Relaxed structures: Ca2PtZn

Films of Ca2PtZn with (010) faces were cut to different thicknesses. Each has the bulk's composition, and bare surfaces. Indices refer to the conventional cell of the ordered crystal (Amm2). The in-plane lattice was held at the bulk's, and all atoms relaxed.

The (010) surface of Ca2PtZn (Amm2), 8.5 Å film, relaxed in PBE (GPAW):
16
Lattice="10.8091 0 0 0 4.3467 0 0 0 19.3415" pbc="T T F"
Zn 10.374 2.173 6.425
Ca 3.571 0 6.499
Ca 7.045 2.173 6.551
Pt 0.746 0 6.94
Pt 6.066 0 8.268
Zn 4.651 2.173 8.414
Ca 9.294 0 8.669
Ca 1.488 2.173 8.849
Ca 6.893 2.173 10.493
Ca 3.89 0 10.673
Zn 10.056 2.173 10.928
Pt 0.662 0 11.073
Pt 6.151 0 12.401
Ca 8.976 0 12.843
Ca 1.641 2.173 12.791
Zn 4.969 2.173 12.917
